Relaxed structures: IrAl3

In IrAl3, one Al atom in 24 (site 1 of 2) was replaced by Si, Ge or In. All runs used one cell of 32 atoms, in which the atoms and the lattice relaxed.

IrAl3 (Pnma), relaxed in PBEsol:
{"group": "Pnma", "cell": {"a": 7.085, "b": 7.634, "c": 4.677}, "sites": [["Al", "4c", 0.0124, 0.75, 0.4325], ["Al", "8d", 0.1666, 0.5646, 0.8978], ["Ir", "4c", 0.1337, 0.25, 0.0584]]}

Si substituting for Al (site 1 of 2) in IrAl3 (Pnma), 1 in 24, relaxed in PBEsol:
32
Lattice="-7.0473 0 -4.7346 7.007 0 -4.6732 -0.0202 -7.6333 -4.7039" pbc="T T T"
Al -0.139 -5.725 -11.448
Al 1.124 -3.314 -9.92
Al -3.616 -5.725 -9.73
Si 3.438 -5.725 -9.664
Ir -0.991 -1.92 -9.675
Ir 0.963 -5.725 -9.184
Al 5.817 -7.162 -8.881
Al -1.191 -7.131 -8.875
Al -1.191 -4.319 -8.875
Al -4.725 -7.15 -7.589
Al 2.318 -7.157 -7.573
Al -4.725 -4.3 -7.589
Al 2.318 -4.293 -7.573
Al 0.034 -1.913 -7.38
Ir -2.624 -5.725 -7.263
Ir 4.406 -5.725 -7.327
Ir -4.489 -1.904 -6.821
Ir 2.538 -1.912 -6.791
Al -0.084 -5.725 -6.744
Al -2.386 -3.315 -6.546
Al 4.658 -3.343 -6.519
Al -2.37 -0.474 -6.55
Al 4.641 -0.501 -6.516
Al 1.144 -3.333 -5.212
Al -5.883 -0.484 -5.243
Al 1.144 -0.503 -5.216
Ir -0.971 -1.897 -4.971
Ir 0.918 -5.725 -4.441
Al -3.468 -1.899 -4.409
Al 3.559 -1.918 -4.379
Al -1.19 -4.288 -4.208
Al 0.054 -1.904 -2.676

Ge substituting for Al (site 1 of 2) in IrAl3 (Pnma), 1 in 24, relaxed in PBEsol:
32
Lattice="-7.0432 0 -4.7523 7.023 0 -4.7216 -0.0101 -7.6218 -4.7369" pbc="T T T"
Al -0.088 -5.716 -11.508
Al 1.145 -3.323 -10.006
Al -3.629 -5.716 -9.796
Ge 3.506 -5.716 -9.76
Ir -0.969 -1.91 -9.745
Ir 0.958 -5.716 -9.211
Al -1.171 -7.127 -8.951
Al -1.171 -4.305 -8.951
Al 5.846 -7.159 -8.909
Al -4.719 -7.155 -7.67
Al -4.719 -4.278 -7.67
Al 2.347 -7.141 -7.62
Al 2.347 -4.292 -7.62
Ir -2.609 -5.716 -7.41
Al 0.048 -1.912 -7.436
Ir 4.453 -5.716 -7.304
Ir -4.478 -1.906 -6.855
Al -0.092 -5.716 -6.791
Ir 2.555 -1.905 -6.84
Al -2.376 -3.339 -6.575
Al 4.677 -3.315 -6.571
Al -2.356 -0.496 -6.587
Al 4.657 -0.472 -6.559
Al 1.147 -3.325 -5.266
Al -5.886 -0.485 -5.281
Al 1.155 -0.488 -5.269
Ir -0.959 -1.901 -5.008
Ir 0.906 -5.716 -4.481
Al -3.462 -1.915 -4.426
Al 3.571 -1.896 -4.411
Al -1.177 -4.273 -4.187
Al 0.058 -1.898 -2.699

Ge substituting for Al (site 1 of 2) in IrAl3 (Pnma), 1 in 24, relaxed in r2SCAN (doubtful):
32
Lattice="-7.0811 0 -4.7088 7.064 0 -4.6832 -0.0086 -7.6482 -4.696" pbc="T T T"
Al -0.059 -5.736 -11.428
Al 1.151 -3.31 -9.872
Al -3.653 -5.736 -9.682
Ge 3.571 -5.736 -9.643
Ir -0.995 -1.912 -9.641
Ir 0.996 -5.736 -9.14
Al 5.879 -7.161 -8.865
Al -1.176 -7.126 -8.936
Al -1.176 -4.346 -8.936
Al -4.744 -7.158 -7.565
Al -4.744 -4.314 -7.565
Al 2.38 -7.139 -7.511
Al 2.38 -4.333 -7.511
Ir -2.603 -5.736 -7.356
Al 0.035 -1.923 -7.344
Ir 4.518 -5.736 -7.181
Al -0.083 -5.736 -6.767
Ir -4.527 -1.914 -6.818
Ir 2.546 -1.91 -6.805
Al -2.396 -3.342 -6.557
Al 4.706 -3.285 -6.566
Al -2.367 -0.54 -6.579
Al 4.677 -0.482 -6.544
Al 1.151 -3.31 -5.174
Al -5.922 -0.514 -5.186
Al 1.16 -0.514 -5.176
Ir -0.986 -1.912 -4.945
Ir 0.923 -5.736 -4.464
Al -3.492 -1.943 -4.417
Al 3.58 -1.882 -4.405
Al -1.185 -4.311 -4.182
Al 0.044 -1.901 -2.648

In substituting for Al (site 1 of 2) in IrAl3 (Pnma), 1 in 24, relaxed in PBEsol:
32
Lattice="-7.0692 0 -4.7017 7.1266 0 -4.7884 0.0287 -7.6139 -4.745" pbc="T T T"
Al 0.027 -5.71 -11.507
Al 1.227 -3.339 -10.021
In 3.565 -5.71 -9.864
Al -3.621 -5.71 -9.82
Ir -0.885 -1.892 -9.766
Ir 0.952 -5.71 -9.151
Al -1.133 -7.138 -9.013
Al -1.133 -4.283 -9.013
Al 6.009 -7.147 -8.941
Al -4.684 -7.156 -7.645
Al 2.402 -7.127 -7.595
Al -4.684 -4.265 -7.645
Al 2.402 -4.294 -7.595
Ir -2.559 -5.71 -7.525
Al 0.133 -1.905 -7.446
Ir 4.569 -5.71 -7.326
Al -0.083 -5.71 -6.782
Ir -4.448 -1.911 -6.801
Ir 2.65 -1.896 -6.844
Al -2.309 -3.341 -6.617
Al 4.766 -3.295 -6.638
Al -2.332 -0.512 -6.595
Al 1.201 -3.311 -5.272
Al 1.198 -0.468 -5.276
Al -5.897 -0.496 -5.229
Ir -0.913 -1.915 -5.021
Ir 0.955 -5.71 -4.473
Al -3.433 -1.939 -4.39
Al 3.664 -1.868 -4.433
Al -1.118 -4.274 -4.152
Al 0.104 -1.902 -2.701
Al -2.338 -0.466 -1.872

In substituting for Al (site 1 of 2) in IrAl3 (Pnma), 1 in 24, relaxed in r2SCAN (doubtful):
32
Lattice="-7.12 0 -4.6507 7.1722 0 -4.7278 0.0261 -7.6489 -4.6892" pbc="T T T"
Al 0.053 -5.737 -11.398
Al 1.229 -3.336 -9.845
Al -3.647 -5.737 -9.674
In 3.599 -5.737 -9.707
Ir -0.922 -1.901 -9.629
Al -1.157 -7.132 -8.99
Ir 0.975 -5.737 -9.047
Al -1.157 -4.341 -8.99
Al 6.055 -7.154 -8.876
Al -4.718 -7.161 -7.514
Al -4.718 -4.312 -7.514
Al 2.413 -7.129 -7.435
Ir -2.562 -5.737 -7.427
Al 2.413 -4.344 -7.435
Al 0.116 -1.909 -7.324
Ir 4.643 -5.737 -7.185
Ir 2.636 -1.904 -6.788
Al -0.091 -5.737 -6.737
Ir -4.51 -1.921 -6.75
Al -2.332 -3.336 -6.599
Al 4.792 -3.271 -6.621
Al -2.355 -0.553 -6.582
Al 1.203 -0.489 -5.156
Al 1.208 -3.287 -5.147
Al -5.938 -0.537 -5.108
Ir -0.948 -1.924 -4.94
Ir 0.979 -5.737 -4.454
Al -3.473 -1.956 -4.377
Al 3.673 -1.869 -4.416
Al -1.117 -4.319 -4.148
Al 0.09 -1.915 -2.635
Al -2.358 -0.488 -1.909
